WHf2ZrS5Se3 (Pm)

WHf2ZrS5Se3 was derived from WMo3S5Se3 (Pm; itself made from MoS2 by substitution) by replacing 66.7% of the Mo by Hf in an ordered pattern, then replacing Mo by Zr.

How was it computed?
Structure relaxed by r2SCAN+D3(BJ) in our DFT code. Also run on that structure: rev-vdW-DF2 (VASP). Relaxed separately: PBE+D3(BJ) (our DFT code).

Computing times, on virtual CPUs of a shared Intel Xeon (Granite Rapids) server
Method | k-points | One run
r2SCAN+D3(BJ) (our DFT code) | 5×9×3 | 3 min on 4 CPUs
PBE+D3(BJ) (our DFT code) | 5×9×3 | 2.9 min on 2 CPUs
rev-vdW-DF2 (VASP) | 5×9×3 | not given
r2SCAN (our DFT code) | 5×9×3 | 5.1 min on 1 CPU
One run is the wall time to compute the 12-atom cell from scratch, at fixed geometry with those k-points, plus any analysis of its bands, orbitals and charges, which differs between methods.

The density of states is a broadened average over interpolated bands, and can be 20% or more from the value at the Fermi level itself. The formation energy's elemental references include the S8 molecule.

Where are the atoms?
Monoclinic, Pm (No. 6), with a = 6.074 Å, b = 3.474 Å, c = 12.597 Å, β = 91.0°
S 1b (0.331, 1/2, 0.6224), 1a (0.158, 0, 0.3796), 1b (0.340, 1/2, 0.8739), 1a (0.153, 0, 0.1307), 1b (0.685, 1/2, 0.3679)
Se 1a (0.827, 0, 0.6125), 1a (0.836, 0, 0.8827), 1b (0.678, 1/2, 0.1247)
Hf 1b (0.314, 1/2, 0.2557), 1b (0.661, 1/2, 0.7470)
Zr 1a (0.170, 0, 0.7485)
W 1a (0.847, 0, 0.2542)

What does the calculation predict?
Formation energy (eV/atom): r2SCAN+D3(BJ) gives −1.288, PBE+D3(BJ) gives −1.150
Volume per atom (Å³): r2SCAN+D3(BJ) gives 22.15, PBE+D3(BJ) gives 21.29
Density of states within 0.4 eV of E_F (states/eV per atom): r2SCAN+D3(BJ) gives 0.29, PBE+D3(BJ) gives 0.41, rev-vdW-DF2 gives 0.41

It has no band gap in r2SCAN+D3(BJ), and the states at the Fermi level are mainly W d, S p and Hf d.